Relaxed structures: CrPd12Bi3

One point defect at a time was put into CrPd12Bi3: Pd vacancy (site 1 of 5); Pd-on-Bi antisite (site 2 of 2). The perfect cell has 32 atoms. Its lattice was held, and the atoms relaxed.

CrPd12Bi3 (P4/mmm), spin-polarized, relaxed in r2SCAN:
{"group": "P4/mmm", "cell": {"a": 4.055, "c": 16.19}, "sites": [["Bi", "1b", 0, 0, 0.5], ["Bi", "2g", 0, 0, 0.2372], ["Cr", "1a", 0, 0, 0], ["Pd", "1c", 0.5, 0.5, 0], ["Pd", "1d", 0.5, 0.5, 0.5], ["Pd", "2h", 0.5, 0.5, 0.2495], ["Pd", "4i", 0, 0.5, 0.1165], ["Pd", "4i", 0, 0.5, 0.3729]]}

CrPd12Bi3 (P4/mmm), spin-polarized, relaxed in PBEsol:
{"group": "P4/mmm", "cell": {"a": 4.018, "c": 16.028}, "sites": [["Bi", "1b", 0, 0, 0.5], ["Bi", "2g", 0, 0, 0.238], ["Cr", "1a", 0, 0, 0], ["Pd", "1c", 0.5, 0.5, 0], ["Pd", "1d", 0.5, 0.5, 0.5], ["Pd", "2h", 0.5, 0.5, 0.2477], ["Pd", "4i", 0, 0.5, 0.1147], ["Pd", "4i", 0, 0.5, 0.3723]]}

A neutral Pd vacancy (site 1 of 5) in CrPd12Bi3 (P4/mmm), 32-atom cell, spin-polarized, relaxed in r2SCAN:
{"group": "I4/mmm", "cell": {"a": 5.735, "c": 32.379}, "sites": [["Bi", "4d", 0, 0.5, 0.25], ["Bi", "8g", 0, 0.5, 0.1173], ["Cr", "4c", 0, 0.5, 0], ["Pd", "2b", 0, 0, 0.5], ["Pd", "4e", 0, 0, 0.123], ["Pd", "4e", 0, 0, 0.2496], ["Pd", "4e", 0, 0, 0.3769], ["Pd", "16m", 0.2433, 0.2433, 0.055], ["Pd", "16m", 0.2497, 0.2497, 0.3144]]}

A neutral Pd vacancy (site 1 of 5) in CrPd12Bi3 (P4/mmm), 32-atom cell, spin-polarized, relaxed in PBEsol:
{"group": "I4/mmm", "cell": {"a": 5.682, "c": 32.056}, "sites": [["Bi", "4d", 0, 0.5, 0.25], ["Bi", "8g", 0, 0.5, 0.1175], ["Cr", "4c", 0, 0.5, 0], ["Pd", "2b", 0, 0, 0.5], ["Pd", "4e", 0, 0, 0.1219], ["Pd", "4e", 0, 0, 0.2496], ["Pd", "4e", 0, 0, 0.3783], ["Pd", "16m", 0.2423, 0.2423, 0.0537], ["Pd", "16m", 0.2497, 0.2497, 0.3149]]}

A neutral Pd-on-Bi antisite (site 2 of 2) in CrPd12Bi3 (P4/mmm), 32-atom cell, spin-polarized, relaxed in r2SCAN:
{"group": "I4mm", "cell": {"a": 5.735, "c": 32.379}, "sites": [["Bi", "2a", 0, 0, 0.2475], ["Bi", "2a", 0, 0, 0.3801], ["Bi", "2a", 0, 0, 0.6188], ["Bi", "2a", 0, 0, 0.7453], ["Bi", "2a", 0, 0, 0.8805], ["Cr", "2a", 0, 0, 0.0014], ["Cr", "2a", 0, 0, 0.5038], ["Pd", "2a", 0, 0, 0.1215], ["Pd", "4b", 0, 0.5, 0.0008], ["Pd", "4b", 0, 0.5, 0.1228], ["Pd", "4b", 0, 0.5, 0.2504], ["Pd", "4b", 0, 0.5, 0.3766], ["Pd", "8c", 0.2458, 0.2458, 0.0595], ["Pd", "8c", 0.2468, 0.2468, 0.1843], ["Pd", "8c", 0.249, 0.249, 0.8135], ["Pd", "8c", 0.2492, 0.2492, 0.4428]]}

A neutral Pd-on-Bi antisite (site 2 of 2) in CrPd12Bi3 (P4/mmm), 32-atom cell, spin-polarized, relaxed in PBEsol:
{"group": "I4mm", "cell": {"a": 5.682, "c": 32.056}, "sites": [["Bi", "2a", 0, 0, 0.2479], ["Bi", "2a", 0, 0, 0.3798], ["Bi", "2a", 0, 0, 0.6194], ["Bi", "2a", 0, 0, 0.7451], ["Bi", "2a", 0, 0, 0.8805], ["Cr", "2a", 0, 0, 0.0016], ["Cr", "2a", 0, 0, 0.5041], ["Pd", "2a", 0, 0, 0.1208], ["Pd", "4b", 0, 0.5, 0.001], ["Pd", "4b", 0, 0.5, 0.122], ["Pd", "4b", 0, 0.5, 0.2503], ["Pd", "4b", 0, 0.5, 0.3773], ["Pd", "8c", 0.246, 0.246, 0.1838], ["Pd", "8c", 0.2461, 0.2461, 0.0586], ["Pd", "8c", 0.2488, 0.2488, 0.8137], ["Pd", "8c", 0.2492, 0.2492, 0.4438]]}
